Computed properties of Pt2Zn4AlSi (P-6m2)

The starting structure is a calculated one from the Open Quantum Materials Database.

We optimised the atoms and lattice with plane-wave r2SCAN in our DFT code, keeping the symmetry. For comparison we relaxed it with PBEsol (our DFT code) and the machine-learned potential SevenNet-l3i5.

Computing times, on virtual CPUs of a shared AMD EPYC server
Method | k-points | One run
r2SCAN (our DFT code) | 11×11×5 | 70 s on 1 CPU
r2SCAN (VASP) | 11×11×5 | not given
PBEsol (our DFT code) | 11×11×5 | 45 s on 1 CPU
TASK (VASP) | 11×11×5 | not given
r2SCAN+SOC (our DFT code) | 11×11×5 | 1.9 min on 1 CPU
HSE06 (our DFT code) | 9×9×4 | 59 s on 6 CPUs
HSE12s (our DFT code) | 9×9×4 | 76 s on 6 CPUs
SevenNet-l3i5 | n/a | under 1 s on 1 CPU
One run is the wall time to compute the 8-atom cell from scratch, at fixed geometry with those k-points, plus any analysis of its bands, orbitals and charges, which differs between methods.

The resistivity is only the part that phonons cause in a perfect, ordered crystal, by the Boltzmann equation with harmonic phonons and no thermal expansion. In tests, half of 74 compounds measured 1.1 to 2 times r2SCAN's value, or 1.2 to 2.1 times PBEsol's, in part from their defects. A quarter measured more, carbides often several times as much, and a few about a third less than was computed. Spin-orbit coupling is left out, and can matter with Pt: in tests with Ta, W, Re, Ir and Pt, leaving it out put the resistivity 4 to 36% low. The mean over directions is the inverse of the mean conductivity, and is near a polycrystal's value.

Hexagonal, P-6m2 (No. 187), with a = 4.185 Å, c = 8.032 Å
Al 1c (1/3, 2/3, 0)
Si 1d (1/3, 2/3, 1/2)
Zn 2i (2/3, 1/3, 0.322), 2g (0, 0, 0.167)
Pt 1e (2/3, 1/3, 0), 1b (0, 0, 1/2)

Property | Method and value
Formation energy (eV/atom) | r2SCAN gives −0.483, PBEsol gives −0.451, SevenNet-l3i5 gives −0.479
Volume per atom (Å³) | r2SCAN gives 15.23, PBEsol gives 15.06, SevenNet-l3i5 gives 15.68
Resistivity from phonons at 300 K (mean over directions), in μΩ cm | PBEsol gives 11.0
Bulk modulus (GPa) | PBEsol gives 144, SevenNet-l3i5 gives 131

It has no band gap in r2SCAN. It has none in HSE06 or HSE12s either.

At 0 K, PBEsol finds no imaginary vibration in a supercell of 256 atoms.